Computed properties of Ag7In5 (Imm2)

The starting structure is that of Ag (P6_3/mmc), with 5/12 of the Ag replaced by In in one ordered arrangement.

Method
We optimised the atoms and lattice with plane-wave PBEsol in VASP, keeping the symmetry. For comparison we relaxed it with the machine-learned potential PET-OMat-S.

Computing times, on virtual CPUs of a shared server
Method | k-points | One run
PBEsol (VASP) | 9×9×9 | 3.1 min on 8 CPUs
revTPSS (VASP) | 9×9×9 | 25 min on 16 CPUs
PET-OMat-S | n/a | under 1 s on 1 CPU
One run is the wall time to compute the 12-atom cell from scratch, at fixed geometry with those k-points, plus any analysis of its bands, orbitals and charges, which differs between methods.

The density of states is a broadened average over interpolated bands, and can be 20% or more from the value at the Fermi level itself. The k-mesh alone can make changes of about 3% in the density of states, so its trend here is hardly resolved.

Structure
data_Ag7In5
_symmetry_space_group_name_H-M 'Imm2'
_symmetry_Int_Tables_number 44
_cell_length_a 3.144
_cell_length_b 27.81
_cell_length_c 5.232
_cell_angle_alpha 90
_cell_angle_beta 90
_cell_angle_gamma 90
loop_
_atom_site_label
_atom_site_fract_x
_atom_site_fract_y
_atom_site_fract_z
Ag1 0 0.3344 0.3323
Ag2 0 0.1676 0.3358
Ag3 0 0 0.3248
Ag4 0 0.085 0.666
In1 0 0.2497 0.6709
In2 0 0.4148 0.6796
In3 0 0.5 0.306

Stability
At 0 K, PET-OMat-S finds no imaginary vibration in a supercell of 48 atoms.

Properties
Property | PBEsol | PET-OMat-S
Formation energy (eV/atom) | −0.019 | −0.014
Volume per atom (Å³) | 19.06 | 20.44
Bulk modulus (GPa) | n/a | 64
Density of states within 0.4 eV of E_F (states/eV per atom) | 0.26 | n/a

It has no band gap in PBEsol.